Orthorhombic Zr2WN3 from first principles

Zr2WN3 was derived from Zr2VN3 (Immm; itself made from ZrN by substitution) by replacing V by W.

How was it computed?
The geometry is from r2SCAN (our DFT code, 500 eV cutoff) under symmetry constraints. Values from the hybrid HSE06 (our DFT code) and PBEsol (our DFT code) follow a separate relaxation.

Computing times, on virtual CPUs of a shared AMD EPYC server
Method | k-points | One run
r2SCAN (our DFT code) | 13×13×13 | 77 s on 1 CPU
r2SCAN (VASP) | 13×13×13 | not given
PBEsol (our DFT code) | 13×13×13 | 80 s on 1 CPU
revTPSS (VASP) | 13×13×13 | not given
r2SCAN-L (VASP) | 13×13×13 | not given
HSE06 (our DFT code) | 11×11×11 | 37 s on 8 CPUs
One run is the wall time to compute the 6-atom cell from scratch, at fixed geometry with those k-points, plus any analysis of its bands, orbitals and charges, which differs between methods.

A machine-learned potential finds that this structure, once disturbed, distorts and gains at least 25 meV per atom. HSE06 tends to make a metal's bands too wide and its moments too large, so a GGA is often nearer to measurement. The density of states is a broadened average over interpolated bands, and can be 20% or more from the value at the Fermi level itself.

Where are the atoms?
The crystal is orthorhombic (Immm). Its primitive cell in POSCAR format:
Zr2WN3
1.0
3.1578 0 0
0 4.5061 0
1.5789 -2.2531 4.7842
N W Zr
3 1 2
Direct
0 0 0
0.3335 0.6665 0.3331
0.6665 0.3335 0.6669
0 0.5 0
0.6604 0.8396 0.6791
0.3396 0.1604 0.3209

What is known of its stability?
At 0 K, r2SCAN finds it unstable, with imaginary vibration at the zone centre (down to 121i cm⁻¹).

What does the calculation predict?
Formation energy (eV/atom): r2SCAN gives −1.252, HSE06 gives −1.158, PBEsol gives −1.296
Volume per atom (Å³): r2SCAN gives 11.35, HSE06 gives 11.17, PBEsol gives 11.09
Bulk modulus (GPa): PBEsol gives 302
Density of states at E_F (states/eV per atom): r2SCAN gives 0.37, HSE06 gives 0.29, PBEsol gives 0.39
Shear modulus (GPa): PBEsol gives 99
Debye temperature from elasticity (K): PBEsol gives 467

It has no band gap in r2SCAN, and the states at the Fermi level are mainly W d and Zr d. It has none in HSE06 either. The machine-learned potential MACE-MPA-0 disagrees on the shear modulus, giving 56 GPa.